Relaxed structures: Mg3Cd2HgS6

In Mg3Cd2HgS6, one Cd atom in 6 (site 2 of 2) was replaced by Cu, Ga or Au. All runs used one cell of 36 atoms, in which the atoms and the lattice relaxed.

Cu substituting for Cd (site 2 of 2) in Mg3Cd2HgS6 (Cm), 1 in 6, spin-polarized, relaxed in r2SCAN:
36
Lattice="-6.7491 -6.1561 -0.0662 -6.7491 6.1561 -0.0662 4.8067 0 -10.1831" pbc="T T T"
Mg -8.683 0 -10.281
Mg -2.005 -2.005 -10.165
Mg -2.005 2.005 -10.165
S -2.474 -4.107 -8.996
S -2.474 4.107 -8.996
S -2.652 0 -8.88
Cu -4.978 0 -8.654
Cd 1.766 -2.038 -8.571
Cd 1.766 2.038 -8.571
S -5.567 -1.926 -7.509
S -5.567 1.926 -7.509
S 1.091 0 -7.24
Mg -7.973 -2.016 -6.965
Mg -7.973 2.016 -6.965
Mg -1.319 0 -6.83
S -8.538 0 -5.708
S -1.766 -2.097 -5.65
S -1.766 2.097 -5.65
Hg -4.316 -2.063 -5.292
Hg -4.316 2.063 -5.292
Hg -11.052 0 -5.199
S -4.906 0 -3.873
S -4.905 -4.075 -3.786
S -4.905 4.075 -3.786
Cd -7.422 -4.078 -3.426
Cd -7.408 0 -3.434
Cd -7.422 4.078 -3.426
S -8.084 -2.037 -2.073
S -8.084 2.037 -2.073
S -1.299 0 -2.037
Mg -10.492 -2.051 -1.688
Mg -3.727 0 -1.74
Mg -10.492 2.051 -1.688
S -4.413 -2.014 -0.531
S -4.413 2.014 -0.531
S -11.059 0 -0.405

Cu substituting for Cd (site 2 of 2) in Mg3Cd2HgS6 (Cm), 1 in 6, spin-polarized, relaxed in PBEsol:
36
Lattice="-6.7073 -6.066 -0.0083 -6.7073 6.066 -0.0083 4.8652 0 -10.2677" pbc="T T T"
Mg -1.882 -1.979 -10.217
Mg -8.505 0 -10.236
Mg -1.882 1.979 -10.217
S -2.398 -4.039 -8.999
S -2.571 0 -8.959
S -2.398 4.039 -8.999
Cd -4.88 -4.004 -8.608
Cu -4.86 0 -8.643
Cd -4.88 4.004 -8.608
S -5.492 -1.847 -7.44
S -5.492 1.847 -7.44
S 1.145 0 -7.311
Mg -7.888 -1.993 -6.895
Mg -1.276 0 -6.893
Mg -7.888 1.993 -6.895
S -1.745 -2.045 -5.643
S -8.474 0 -5.626
S -1.745 2.045 -5.643
Hg -4.267 -2.022 -5.25
Hg -10.969 0 -5.16
Hg -4.267 2.022 -5.25
S -4.854 -4.022 -3.785
S -4.844 0 -3.815
S -4.854 4.022 -3.785
Cd -7.344 -4.036 -3.397
Cd -7.325 0 -3.39
Cd -7.344 4.036 -3.397
S -7.99 -2.018 -2.051
S -7.99 2.018 -2.051
S -1.243 0 -2.037
Mg -3.657 0 -1.684
Mg -10.387 -2.004 -1.633
Mg -10.387 2.004 -1.633
S -4.352 -2.009 -0.482
S -4.352 2.009 -0.482
S -10.948 0 -0.321

Ga substituting for Cd (site 2 of 2) in Mg3Cd2HgS6 (Cm), 1 in 6, relaxed in r2SCAN:
36
Lattice="-6.7395 -6.1508 -0.0052 -6.7395 6.1508 -0.0052 4.8935 0 -10.4266" pbc="T T T"
Mg -1.902 -2.058 -10.422
Mg -8.588 0 -10.409
Mg -1.902 2.058 -10.422
S -2.374 -4.103 -9.153
S -2.374 4.103 -9.153
S -2.609 0 -9.131
Cd -4.891 -4.073 -8.757
Cd -4.891 4.073 -8.757
Ga -4.927 0 -8.745
S -5.472 -1.878 -7.537
S 1.142 0 -7.481
S -5.472 1.878 -7.537
Mg -7.91 -2.006 -7.014
Mg -1.259 0 -6.984
Mg -7.91 2.006 -7.014
S -1.664 -2.083 -5.786
S -8.488 0 -5.757
S -1.664 2.083 -5.786
Hg 2.445 0 -5.262
Hg -4.188 -2.082 -5.145
Hg -4.188 2.082 -5.145
S -4.892 -4.15 -3.785
S -4.899 0 -3.828
S -4.892 4.15 -3.785
Cd -7.404 0 -3.453
Cd -0.657 -2.046 -3.442
Cd -0.657 2.046 -3.442
S -8.062 -2.054 -2.076
S -8.062 2.054 -2.076
S -1.305 0 -2.048
Mg -3.718 -4.081 -1.667
Mg -3.728 0 -1.698
Mg -3.718 4.081 -1.667
S -4.398 -2.035 -0.487
S -4.398 2.035 -0.487
S -10.99 0 -0.351

Ga substituting for Cd (site 2 of 2) in Mg3Cd2HgS6 (Cm), 1 in 6, relaxed in PBEsol:
36
Lattice="-6.7073 -6.1281 -0.0113 -6.7073 6.1281 -0.0113 4.8607 0 -10.3447" pbc="T T T"
Mg -1.899 -2.048 -10.344
Mg -8.556 0 -10.339
Mg -1.899 2.048 -10.344
S -2.385 -4.087 -9.08
S -2.596 0 -9.059
S -2.385 4.087 -9.08
Cd -4.881 -4.064 -8.692
Ga -4.912 0 -8.675
Cd -4.881 4.064 -8.692
S -5.45 -1.892 -7.463
S -5.45 1.892 -7.463
S 1.144 0 -7.411
Mg -7.889 -2.006 -6.954
Mg -7.889 2.006 -6.954
Mg -1.255 0 -6.92
S -1.691 -2.071 -5.716
S -8.462 0 -5.701
S -1.691 2.071 -5.716
Hg 2.434 0 -5.21
Hg -4.19 -2.059 -5.133
Hg -4.19 2.059 -5.133
S -4.873 -4.115 -3.799
S -4.881 0 -3.821
S -4.873 4.115 -3.799
Cd -0.646 -2.041 -3.415
Cd -7.363 0 -3.431
Cd -0.646 2.041 -3.415
S -8.011 -2.044 -2.086
S -1.281 0 -2.056
S -8.011 2.044 -2.086
Mg -3.7 -4.065 -1.676
Mg -3.699 0 -1.696
Mg -3.7 4.065 -1.676
S -4.365 -2.029 -0.484
S -4.365 2.029 -0.484
S -10.937 0 -0.367

Au substituting for Cd (site 2 of 2) in Mg3Cd2HgS6 (Cm), 1 in 6, spin-polarized, relaxed in r2SCAN:
36
Lattice="-6.7818 -6.1633 -0.0811 -6.7818 6.1633 -0.0811 4.8071 0 -10.2249" pbc="T T T"
Mg -2 -2.048 -10.222
Mg 4.703 0 -10.165
Mg -2 2.048 -10.222
Au -4.816 0 -9.164
S -2.524 -4.11 -9.007
S -2.524 4.11 -9.007
S -2.453 0 -8.899
Cd 1.733 -2.051 -8.579
Cd 1.733 2.051 -8.579
S -5.636 -1.943 -7.529
S -5.636 1.943 -7.529
S 1.103 0 -7.242
Mg -8.039 -2.02 -6.988
Mg -8.039 2.02 -6.988
Mg -1.283 0 -6.745
S -8.596 0 -5.72
S -1.81 -2.109 -5.634
S -1.81 2.109 -5.634
Hg -4.382 -2.049 -5.347
Hg -4.382 2.049 -5.347
Hg -11.11 0 -5.221
S -4.944 0 -3.883
S -4.956 -4.065 -3.829
S -4.956 4.065 -3.829
Cd -7.443 0 -3.455
Cd -7.47 -4.076 -3.434
Cd -7.47 4.076 -3.434
S -8.124 -2.029 -2.067
S -8.124 2.029 -2.067
S -1.343 0 -2.049
Mg -3.769 0 -1.75
Mg -3.768 -4.081 -1.688
Mg -3.768 4.081 -1.688
S -11.283 0 -0.635
S -4.411 -2.025 -0.53
S -4.411 2.025 -0.53

Au substituting for Cd (site 2 of 2) in Mg3Cd2HgS6 (Cm), 1 in 6, spin-polarized, relaxed in PBEsol:
36
Lattice="-6.7417 -6.1365 -0.0798 -6.7417 6.1365 -0.0798 4.7798 0 -10.1558" pbc="T T T"
Mg -1.996 -2.033 -10.152
Mg -1.996 2.033 -10.152
Mg 4.672 0 -10.107
Au -4.825 0 -9.028
S -2.522 -4.092 -8.946
S -2.522 4.092 -8.946
S -2.457 0 -8.839
Cd 1.72 -2.042 -8.519
Cd 1.72 2.042 -8.519
S -5.584 -1.934 -7.475
S -5.584 1.934 -7.475
S 1.109 0 -7.195
Mg -7.988 -2.012 -6.937
Mg -7.988 2.012 -6.937
Mg -1.279 0 -6.7
S -8.553 0 -5.67
S -1.81 -2.1 -5.585
S -1.81 2.1 -5.585
Hg -4.353 -2.048 -5.296
Hg -4.353 2.048 -5.296
Hg -11.044 0 -5.19
S -4.921 0 -3.878
S -4.928 -4.054 -3.816
S -4.928 4.054 -3.816
Cd -7.419 -4.06 -3.416
Cd -7.396 0 -3.435
Cd -7.419 4.06 -3.416
S -8.06 -2.023 -2.079
S -1.327 0 -2.063
S -8.06 2.023 -2.079
Mg -3.736 -4.071 -1.672
Mg -3.745 0 -1.747
Mg -3.736 4.071 -1.672
S -11.207 0 -0.617
S -4.379 -2.017 -0.52
S -4.379 2.017 -0.52
